Relaxed structures: In3Al3P5As

In In3Al3P5As, one In atom in 6 (site 2 of 3) was replaced by Si, Cd or Pb. All runs used one cell of 24 atoms, in which the atoms and the lattice relaxed.

In3Al3P5As (started in P1), relaxed in HSE06:
{"group": "Cm", "cell": {"a": 20.982, "b": 4.04, "c": 7.0, "beta": 109.3}, "sites": [["Al", "2a", 0.1683, 0, 0.8363], ["Al", "2a", 0.3327, 0, 0.6664], ["Al", "2a", 0.497, 0, 0.5012], ["As", "2a", 0.1215, 0.5, 0.6393], ["In", "2a", 0.0001, 0, 0.9936], ["In", "2a", 0.1682, 0.5, 0.3364], ["In", "2a", 0.3339, 0.5, 0.1662], ["P", "2a", 0.1283, 0, 0.113], ["P", "2a", 0.2886, 0, 0.9399], ["P", "2a", 0.2962, 0.5, 0.4778], ["P", "2a", 0.4524, 0, 0.7728], ["P", "2a", 0.4629, 0.5, 0.3071]]}

Si substituting for In (site 2 of 3) in In3Al3P5As (P1), 1 in 6, spin-polarized, relaxed in r2SCAN:
24
Lattice="2.34 4.0051 -6.5961 -2.3429 4.0022 6.5934 8.037 -2.007 6.5393" pbc="T T T"
In 3.479 1.996 -0.049
In 0.033 4.034 0.034
Al 6.886 4.014 -0.037
Si 3.461 6.004 -0.004
P 5.876 2.009 0.734
P 2.441 4.139 0.904
In 5.712 6 3.237
Al 2.339 -0.007 3.276
In 5.762 2.002 3.274
Al 2.334 4.007 3.273
As 1.11 6.004 3.944
P 8.183 2.003 4.031
As 1.155 2.001 4.106
P 4.512 0 4.192
P 4.5 3.998 4.18
Al 4.495 3.994 6.538
In 8.014 5.969 6.562
P 3.329 1.996 7.26
P 6.779 0.017 7.438
P 6.689 3.972 7.417
P 0.07 3.861 7.493
Al 6.857 -0.002 9.814
Al 6.808 3.994 9.783
P 5.801 1.989 10.601

Si substituting for In (site 2 of 3) in In3Al3P5As (P1), 1 in 6, spin-polarized, relaxed in PBEsol:
24
Lattice="2.3175 3.9921 -6.5476 -2.327 4.0058 6.5526 8.041 -2.005 6.5173" pbc="T T T"
In 3.478 1.993 -0.041
In 0.034 4.035 0.047
Al 6.878 4.001 -0.008
P 5.868 1.997 0.743
P 2.439 4.138 0.888
Al 9.177 3.993 3.234
In 5.711 5.995 3.242
Al 2.347 -0.01 3.264
In 5.762 1.997 3.269
Al 2.337 4.014 3.26
As 1.104 5.997 3.919
P 8.17 1.994 4.032
As 1.155 2 4.097
P 4.518 0.001 4.175
P 4.503 3.991 4.158
Al 4.494 3.988 6.511
Si 1.148 2.016 6.559
In 8.008 5.959 6.56
P 3.344 1.992 7.23
P 6.792 0.018 7.413
P 0.079 3.866 7.438
P 6.687 3.965 7.386
Al 6.804 3.991 9.744
P 5.808 1.991 10.563

Cd substituting for In (site 2 of 3) in In3Al3P5As (P1), 1 in 6, relaxed in r2SCAN:
24
Lattice="2.3546 4.0001 -6.5816 -2.3518 4.0385 6.6061 8.209 -1.9868 6.5783" pbc="T T T"
In 2.365 4.007 -6.535
In 3.551 2.01 0.019
In -0.014 4.015 0.059
P 5.984 2.013 0.753
P 2.364 -0.014 0.952
P 2.346 4.021 0.964
Al 2.378 0.027 3.295
In 5.874 2.024 3.305
Al 2.381 4.03 3.319
As 1.128 2.019 3.98
As 1.139 6.045 4.005
P 8.319 2.024 4.075
P 4.59 0.009 4.193
P 4.595 4.038 4.209
Al 4.67 0.035 6.578
Cd 1.244 2.026 6.604
Al 4.684 4.033 6.598
P 3.651 2.033 7.345
P 6.877 0.013 7.446
P 6.896 4.052 7.466
Al 6.993 0.035 9.824
Al 6.988 4.053 9.844
In 3.533 2.045 9.88
P 5.973 2.042 10.672

Cd substituting for In (site 2 of 3) in In3Al3P5As (P1), 1 in 6, relaxed in PBEsol:
24
Lattice="2.3391 3.9902 -6.5545 -2.336 4.0248 6.5768 8.1841 -1.9824 6.5614" pbc="T T T"
In 2.353 3.997 -6.502
In 3.535 2.005 0.021
In -0.01 4.002 0.064
P 5.958 2.007 0.757
P 2.364 -0.023 0.939
P 2.345 4.019 0.95
Al 2.377 0.029 3.282
In 5.858 2.017 3.298
Al 2.379 4.013 3.303
As 1.124 2.013 3.977
As 1.138 6.027 3.986
P 8.286 2.018 4.074
P 4.582 0.007 4.177
P 4.587 4.025 4.192
Al 4.657 0.034 6.557
Cd 1.247 2.017 6.578
Al 4.67 4.019 6.575
P 3.632 2.026 7.321
P 6.86 0.011 7.422
P 6.879 4.038 7.44
Al 6.972 0.032 9.795
In 3.533 2.036 9.846
Al 6.965 4.039 9.813
P 5.956 2.034 10.643

Cd substituting for In (site 2 of 3) in In3Al3P5As (P1), 1 in 6, relaxed in HSE06:
24
Lattice="2.3446 4.017 -6.5738 -2.3429 4.0163 6.574 8.2409 -2.0065 6.5875" pbc="T T T"
In 2.343 4.023 -6.527
In 3.566 2.009 0.026
P 5.994 2.009 0.756
P 2.352 -0.001 0.955
P 2.34 4.017 0.953
Al 9.368 4.018 3.24
Al 2.41 0.003 3.306
In 5.898 2.01 3.303
Al 2.409 4.014 3.307
As 1.137 2.008 3.952
As 1.147 6.027 3.979
P 8.34 2.011 4.079
P 4.62 -0.004 4.193
P 4.622 4.024 4.196
Al 4.697 0.014 6.578
Cd 1.263 2.004 6.594
In 8.22 2.003 6.637
Al 4.71 4.007 6.583
P 3.67 2.012 7.326
P 6.904 -0.008 7.44
P 6.925 4.027 7.449
Al 7.021 4.018 9.823
In 3.569 2.01 9.856
P 6.005 2.009 10.655

Pb substituting for In (site 2 of 3) in In3Al3P5As (P1), 1 in 6, relaxed in r2SCAN:
24
Lattice="2.3659 4.0577 -6.6709 -2.3577 4.0339 6.6592 8.1972 -2.0242 6.6442" pbc="T T T"
In 2.367 4.057 -6.628
Pb 3.561 5.982 -0.156
In 3.547 1.999 0.034
Al 7.021 4.053 -0.029
P 5.981 2.039 0.773
P 2.362 -0.019 0.975
P 2.303 3.959 1.035
Al 2.384 -0.02 3.307
In 5.871 2.037 3.342
Al 2.392 4.1 3.354
As 1.156 2.045 3.735
P 8.328 2.044 4.109
As 1.137 6.092 4.061
P 4.578 0.016 4.247
P 4.598 4.059 4.269
In 8.157 2.012 6.689
Al 4.689 4.057 6.669
P 6.853 -0.02 7.49
P 3.714 2.028 7.474
P 6.9 4.056 7.538
Al 6.947 0.003 9.871
Al 6.98 4.049 9.929
In 3.513 2.024 10.023
P 5.971 2.02 10.77

Pb substituting for In (site 2 of 3) in In3Al3P5As (P1), 1 in 6, relaxed in PBEsol:
24
Lattice="2.3505 4.0467 -6.6415 -2.3412 4.022 6.6298 8.1728 -2.0174 6.626" pbc="T T T"
In 2.357 4.045 -6.593
As 3.471 2.066 -2.572
Pb 3.553 5.936 -0.185
In 3.531 1.983 0.05
Al 6.99 4.044 -0.023
P 5.956 2.036 0.783
P 2.365 -0.049 0.956
P 2.294 3.941 1.038
Al 2.387 -0.022 3.289
Al 9.297 0.019 3.271
In 5.857 2.036 3.338
Al 2.398 4.112 3.356
As 1.161 2.051 3.684
P 8.297 2.043 4.114
P 4.571 0.021 4.231
P 4.597 4.053 4.26
In 8.132 2.006 6.682
Al 4.676 4.049 6.652
P 3.697 2.024 7.448
P 6.834 -0.023 7.466
P 6.883 4.047 7.516
Al 6.92 0.007 9.841
In 3.512 2.023 9.986
P 5.953 2.018 10.74

Pb substituting for In (site 2 of 3) in In3Al3P5As (P1), 1 in 6, relaxed in HSE06:
24
Lattice="2.3677 4.0682 -6.6588 -2.3526 4.0307 6.6413 8.1945 -2.0237 6.6324" pbc="T T T"
In 2.365 4.067 -6.611
Pb 3.54 5.958 -0.136
In 3.555 1.994 0.023
Al 7.02 4.068 -0.033
P 5.982 2.049 0.765
P 2.367 -0.017 0.957
P 2.292 3.925 1.039
Al 2.393 -0.008 3.294
Al 9.336 0.023 3.266
In 5.877 2.045 3.329
Al 2.404 4.104 3.354
As 1.163 2.056 3.752
As 1.15 6.106 4.038
P 8.327 2.052 4.106
P 4.588 0.023 4.231
P 4.617 4.073 4.247
Al 4.692 4.063 6.646
In 8.147 2.007 6.682
P 3.698 2.037 7.44
P 6.848 -0.023 7.482
P 6.903 4.06 7.518
Al 6.95 0.005 9.862
In 3.523 2.029 9.989
P 5.972 2.025 10.75
